Tetragonal Zr4NiCu from first principles

Zr4NiCu was derived from Zr4PdCu (P4/mmm) by replacing Pd by Ni.

Structure relaxed by r2SCAN in our DFT code. Relaxed separately: the hybrid HSE06 (our DFT code) and PBEsol (our DFT code).

Computing times, on virtual CPUs of a shared AMD EPYC server
Method | k-points | One run
r2SCAN (our DFT code) | 12×12×4 | 56 s on 1 CPU
PBEsol (our DFT code) | 12×12×4 | 32 s on 1 CPU
OFR2 (VASP) | 12×12×4 | not given
LAK (VASP) | 12×12×4 | not given
M06-SX (VASP) | 10×10×4 | not given
HSE06 (our DFT code) | 10×10×3 | 37 s on 4 CPUs
One run is the wall time to compute the 6-atom cell from scratch, at fixed geometry with those k-points, plus any analysis of its bands, orbitals and charges, which differs between methods. M06-SX (VASP) takes its exact exchange from every second k-point along each axis.

The properties listed below are for a state with no moment on Ni. HSE06 tends to make a metal's bands too wide and its moments too large, so a GGA is often nearer to measurement. The density of states is a broadened average over interpolated bands, and can be 20% or more from the value at the Fermi level itself.

Property | Method and value
Formation energy (eV/atom) | r2SCAN gives −0.196, HSE06 gives −0.187, PBEsol gives −0.212
Volume per atom (Å³) | r2SCAN gives 18.89, HSE06 gives 18.95, PBEsol gives 18.31
Bulk modulus (GPa) | HSE06 gives 117, PBEsol gives 124
Density of states at E_F (states/eV per atom) | r2SCAN gives 0.63, HSE06 gives 0.47, PBEsol gives 0.63
Shear modulus (GPa) | HSE06 gives 50, PBEsol gives 49
Debye temperature from elasticity (K) | HSE06 gives 332, PBEsol gives 327

It has no band gap in r2SCAN, and the states at the Fermi level are mainly Zr d. It has none in M06-SX or HSE06 either.

At 0 K, r2SCAN finds no imaginary vibration at the zone centre, though the machine-learned potential MACE-MPA-0 finds it unstable, with imaginary vibration in a supercell of 24 atoms (down to 26i cm⁻¹).

The crystal is tetragonal (P4/mmm). Its primitive cell in JSON:
{"lattice_angstrom": [[2.2775, 0.0, 2.2775], [2.2775, 0.0, -2.2775], [0.0, 10.9276, 0.0]], "species": ["Cu", "Zr", "Zr", "Zr", "Zr", "Ni"], "fractional": [[0.5, 0.5, 0.5], [0.0, 0.0, 0.3421], [0.0, 0.0, 0.6579], [0.5, 0.5, 0.147], [0.5, 0.5, 0.853], [0.0, 0.0, 0.0]]}